Relaxed structures: MnPSe3

In a sheet of MnPSe3, a fraction x of the Se atoms was replaced by S. Every composition used one cell of 10 atoms with 6 of these sites, and the atoms and the in-plane lattice relaxed.

A sheet of MnPSe3, spin-polarized, relaxed in PBEsol (Quantum ESPRESSO):
10
Lattice="6.2283 0 0 -3.1142 5.3939 0 0 0 16.3623" pbc="T T F"
Se 2.149 0 6.519
Se -1.074 1.861 6.519
Se 2.04 3.533 6.519
P 0 0 7.07
Mn 3.114 1.798 8.181
Mn 0 3.596 8.181
P 0 0 9.293
Se 4.08 0 9.843
Se 1.074 1.861 9.843
Se -2.04 3.533 9.843

A sheet of Mn2P2Se5S, spin-polarized, not the ground state, relaxed in PBEsol (Quantum ESPRESSO):
10
Lattice="6.1823 0.0108 0 -3.0818 5.3378 0 0 0 16.3368" pbc="T T F"
Se 2.101 0.022 6.477
Se 2.031 3.54 6.477
S -1.034 1.791 6.633
P -0.031 0.054 7.078
Mn 3.118 1.783 8.124
Mn -0.003 3.539 8.124
P 0 0 9.296
Se 1.09 1.852 9.831
Se -2.004 3.472 9.813
Se 0.951 5.331 9.831

A sheet of MnPSeS2, spin-polarized, not the ground state, relaxed in PBEsol (Quantum ESPRESSO):
10
Lattice="6.0358 -0.0042 0 -3.0215 5.225 0 0 0 16.2475" pbc="T T F"
Se -0.964 5.198 6.411
S 5 1.72 6.543
S 1.986 3.463 6.581
P 2.956 5.213 7.022
Mn 3.029 1.731 8.124
Mn 0.023 3.467 8.124
P -0.022 0.054 9.225
S 4.024 0.031 9.704
S 1.008 1.769 9.667
Se -1.969 3.457 9.837

A sheet of Mn2P2SeS5, spin-polarized, not the ground state, relaxed in PBEsol (Quantum ESPRESSO) (doubtful):
10
Lattice="6.0304 0 0 -3.0152 5.1926 0 0 0 16.2177" pbc="T T F"
Se 2.05 0 6.378
S 4.997 1.734 6.543
S 1.982 3.458 6.543
P 5.975 0 6.998
Mn 3.027 1.741 8.151
Mn 0.012 3.451 8.151
P 0.006 0 9.195
S 4.062 0 9.724
S 1.006 1.707 9.703
S -2.009 3.486 9.703

A sheet of MnPS3, spin-polarized, not the ground state, relaxed in PBEsol (Quantum ESPRESSO) (doubtful):
10
Lattice="5.9665 0 0 -2.9833 5.1672 0 0 0 16.188" pbc="T T F"
S 1.977 0 6.494
S -0.988 1.712 6.494
S 1.995 3.455 6.494
P 0 0 6.997
Mn 2.983 1.722 8.094
Mn 0 3.445 8.094
P 0 0 9.191
S 3.99 0 9.694
S 0.988 1.712 9.694
S -1.995 3.455 9.694
